Relaxed structures: CO2

Hydrostatic pressure was applied to CO2. The atoms and the lattice relaxed at each pressure.

CO2 (Pbcn), at 2 GPa, relaxed in r2SCAN+D3(BJ)-ATM (our DFT code):
{"group": "Pbcn", "cell": {"a": 4.558, "b": 5.938, "c": 5.501}, "sites": [["C", "4c", 0, 0.3575, 0.75], ["O", "8d", 0.2137, 0.3586, 0.8642]]}

CO2 (Pbcn), at 2 GPa, relaxed in LDA (CP2K):
{"group": "Pbcn", "cell": {"a": 4.442, "b": 5.784, "c": 5.314}, "sites": [["C", "4c", 0, 0.3588, 0.75], ["O", "8d", 0.22, 0.3603, 0.8695]]}

CO2 (Pbcn), at 4 GPa, relaxed in r2SCAN+D3(BJ)-ATM (our DFT code):
{"group": "Pbcn", "cell": {"a": 4.445, "b": 5.773, "c": 5.374}, "sites": [["C", "4c", 0, 0.3595, 0.75], ["O", "8d", 0.2196, 0.3609, 0.866]]}

CO2 (Pbcn), at 4 GPa, relaxed in LDA (CP2K):
{"group": "Pbcn", "cell": {"a": 4.351, "b": 5.651, "c": 5.213}, "sites": [["C", "4c", 0, 0.36, 0.75], ["O", "8d", 0.2249, 0.3617, 0.8711]]}

CO2 (Pbcn), at 8 GPa, relaxed in r2SCAN+D3(BJ)-ATM (our DFT code):
{"group": "Pbcn", "cell": {"a": 4.311, "b": 5.572, "c": 5.209}, "sites": [["C", "4c", 0, 0.3618, 0.75], ["O", "8d", 0.2266, 0.3635, 0.8687]]}

CO2 (Pbcn), at 8 GPa, relaxed in LDA (CP2K):
{"group": "Pbcn", "cell": {"a": 4.236, "b": 5.479, "c": 5.076}, "sites": [["C", "4c", 0, 0.362, 0.75], ["O", "8d", 0.2313, 0.3643, 0.8733]]}
